Relaxed structures: AgGa3Al

One point defect at a time was put into AgGa3Al: Ag vacancy; Ga-on-Ag antisite. The perfect cell has 40 atoms. Its lattice was held, and the atoms relaxed.

AgGa3Al (P63mc), relaxed in r2SCAN:
{"group": "P6_3mc", "cell": {"a": 2.971, "c": 22.208}, "sites": [["Ag", "2b", "1/3", "2/3", 0.0001], ["Al", "2a", 0, 0, 0.1979], ["Ga", "2a", 0, 0, 0.3993], ["Ga", "2b", "1/3", "2/3", 0.2974], ["Ga", "2b", "1/3", "2/3", 0.5996]]}

A neutral Ag vacancy in AgGa3Al (P63mc), 40-atom cell, relaxed in r2SCAN:
{"group": "P3m1", "cell": {"a": 5.942, "c": 22.208}, "sites": [["Ag", "1c", "2/3", "1/3", 0.4993], ["Ag", "3d", 0.1662, 0.3324, 0.4996], ["Ag", "3d", 0.5, 0, 0.0001], ["Al", "1b", "1/3", "2/3", 0.3009], ["Al", "1b", "1/3", "2/3", 0.8093], ["Al", "3d", 0.3316, 0.1658, 0.8035], ["Al", "3d", 0.3361, 0.168, 0.2999], ["Ga", "1a", 0, 0, 0.3987], ["Ga", "1a", 0, 0, 0.7035], ["Ga", "1b", "1/3", "2/3", 0.0987], ["Ga", "1b", "1/3", "2/3", 0.6007], ["Ga", "1c", "2/3", "1/3", 0.1956], ["Ga", "1c", "2/3", "1/3", 0.9024], ["Ga", "3d", 0.0058, 0.5029, 0.7056], ["Ga", "3d", 0.1573, 0.3146, 0.9056], ["Ga", "3d", 0.1674, 0.3349, 0.2016], ["Ga", "3d", 0.3124, 0.1562, 0.0952], ["Ga", "3d", 0.3354, 0.1677, 0.6016], ["Ga", "3d", 0.5, 0, 0.3996]]}

A neutral Ag vacancy in AgGa3Al (P63mc), 40-atom cell, relaxed in PBEsol:
{"group": "P3m1", "cell": {"a": 5.928, "c": 22.105}, "sites": [["Ag", "1c", "2/3", "1/3", 0.4997], ["Ag", "3d", 0.0001, 0.5, 0.0002], ["Ag", "3d", 0.1663, 0.3325, 0.4997], ["Al", "1b", "1/3", "2/3", 0.301], ["Al", "1b", "1/3", "2/3", 0.8093], ["Al", "3d", 0.331, 0.1655, 0.8039], ["Al", "3d", 0.3358, 0.1679, 0.3003], ["Ga", "1a", 0, 0, 0.4], ["Ga", "1a", 0, 0, 0.7028], ["Ga", "1b", "1/3", "2/3", 0.0982], ["Ga", "1b", "1/3", "2/3", 0.5999], ["Ga", "1c", "2/3", "1/3", 0.1952], ["Ga", "1c", "2/3", "1/3", 0.9032], ["Ga", "3d", 0.0045, 0.5022, 0.705], ["Ga", "3d", 0.1578, 0.3157, 0.907], ["Ga", "3d", 0.1669, 0.3338, 0.2009], ["Ga", "3d", 0.3136, 0.1568, 0.094], ["Ga", "3d", 0.3347, 0.1674, 0.6005], ["Ga", "3d", 0.5001, 0.0003, 0.4008]]}

A neutral Ga-on-Ag antisite in AgGa3Al (P63mc), 40-atom cell, relaxed in r2SCAN:
{"group": "P3m1", "cell": {"a": 5.942, "c": 22.208}, "sites": [["Ag", "1c", "2/3", "1/3", 0.5006], ["Ag", "3d", 0.0003, 0.5002, 0.0001], ["Ag", "3d", 0.1665, 0.3331, 0.5003], ["Al", "1b", "1/3", "2/3", 0.3029], ["Al", "1b", "1/3", "2/3", 0.8004], ["Al", "3d", 0.3329, 0.1664, 0.8004], ["Al", "3d", 0.3329, 0.1665, 0.3033], ["Ga", "1a", 0, 0, 0.0007], ["Ga", "1a", 0, 0, 0.4013], ["Ga", "1a", 0, 0, 0.701], ["Ga", "1b", "1/3", "2/3", 0.1013], ["Ga", "1b", "1/3", "2/3", 0.6004], ["Ga", "1c", "2/3", "1/3", 0.2037], ["Ga", "1c", "2/3", "1/3", 0.8998], ["Ga", "3d", 0.0003, 0.5001, 0.4007], ["Ga", "3d", 0.1656, 0.3312, 0.8989], ["Ga", "3d", 0.1667, 0.3335, 0.2038], ["Ga", "3d", 0.3324, 0.1662, 0.6006], ["Ga", "3d", 0.3328, 0.1664, 0.1022], ["Ga", "3d", 0.5001, 0.0002, 0.7012]]}

A neutral Ga-on-Ag antisite in AgGa3Al (P63mc), 40-atom cell, relaxed in PBEsol:
{"group": "P3m1", "cell": {"a": 5.928, "c": 22.105}, "sites": [["Ag", "1c", "2/3", "1/3", 0.5006], ["Ag", "3d", 0.0004, 0.5002, 0.0002], ["Ag", "3d", 0.1666, 0.3331, 0.5003], ["Al", "1b", "1/3", "2/3", 0.3031], ["Al", "1b", "1/3", "2/3", 0.8005], ["Al", "3d", 0.3325, 0.1663, 0.3035], ["Al", "3d", 0.3327, 0.1663, 0.8007], ["Ga", "1a", 0, 0, 0.0011], ["Ga", "1a", 0, 0, 0.4024], ["Ga", "1a", 0, 0, 0.7004], ["Ga", "1b", "1/3", "2/3", 0.1], ["Ga", "1b", "1/3", "2/3", 0.5995], ["Ga", "1c", "2/3", "1/3", 0.2034], ["Ga", "1c", "2/3", "1/3", 0.9012], ["Ga", "3d", 0.0001, 0.5, 0.4019], ["Ga", "3d", 0.1662, 0.3324, 0.9001], ["Ga", "3d", 0.1669, 0.3337, 0.2031], ["Ga", "3d", 0.3326, 0.1663, 0.5996], ["Ga", "3d", 0.3338, 0.1669, 0.1014], ["Ga", "3d", 0.5001, 0.0003, 0.7006]]}
